Crystal record: Ga2B2NAs3 (Amm2)

The starting structure is that of GaAs (F-43m), with 1/4 of the As replaced by N and 1/2 of the Ga replaced by B in one ordered arrangement.

Method
Our DFT code relaxed the cell in r2SCAN, with our DFT code's soft PAW datasets, plane waves to 500 eV, Gaussian smearing of 0.1 eV. A copy was also relaxed with the hybrid HSE06 (our DFT code) and PBEsol (our DFT code).

Computing times, on virtual CPUs of a shared AMD EPYC server
Method | k-points | One run
r2SCAN (our DFT code) | 10×6×6 | 87 s on 1 CPU
r2SCAN (VASP) | 10×6×6 | not given
PBEsol (our DFT code) | 10×6×6 | 60 s on 1 CPU
rSCAN (VASP) | 10×6×6 | not given
HSE06 (our DFT code) | 8×5×5 | 84 s on 4 CPUs
One run is the wall time to compute the 8-atom cell from scratch, at fixed geometry with those k-points, plus any analysis of its bands, orbitals and charges, which differs between methods.

A machine-learned potential finds that this structure, once disturbed, distorts and gains at least 189 meV per atom. HSE06 tends to make a metal's bands too wide and its moments too large, so a GGA is often nearer to measurement. The density of states is a broadened average over interpolated bands, and can be 20% or more from the value at the Fermi level itself.

Structure
The crystal is orthorhombic (Amm2). Its primitive cell in POSCAR format:
Ga2B2NAs3
1.0
3.4683 0 0
0 3.4999 5.1015
0 -3.4999 5.1015
B N Ga As
2 1 2 3
Direct
0 0.9993 0.9993
0 0.4829 0.4829
0.5 0.3893 0.3893
0.5 0.0467 0.4838
0.5 0.4838 0.0467
0 0.3531 0.8557
0 0.8557 0.3531
0.5 0.8892 0.8892

Properties
Property | r2SCAN | HSE06 | PBEsol
Formation energy (eV/atom) | 0.112 | 0.154 | 0.163
Volume per atom (Å³) | 15.48 | 15.41 | 15.24
Density of states at E_F (states/eV per atom) | 0.10 | 0.06 | 0.15
Highest phonon at Γ (cm⁻¹) | n/a | 705 | 678

It has no band gap in r2SCAN. It has none in HSE06 either. The machine-learned potential MACE-MPA-0 has no result, as it relaxes the parent to another structure.

Stability
At 0 K, PBEsol finds it unstable, with imaginary vibration at the zone centre (down to 526i cm⁻¹). In r2SCAN it is unstable against its elements.